Relaxed structures: MoN

The crystal structure of MoN was changed from P63/mmc to rocksalt, zinc blende or WC type. The composition was held, and the atoms and the lattice relaxed within each structure's symmetry.

MoN (F-43m), unstable to distortion according to a learned potential, relaxed in PBE (VASP):
{"group": "F-43m", "cell": {"a": 4.648}, "sites": [["Mo", "4a", 0, 0, 0], ["N", "4d", 0.25, 0.25, 0.75]]}
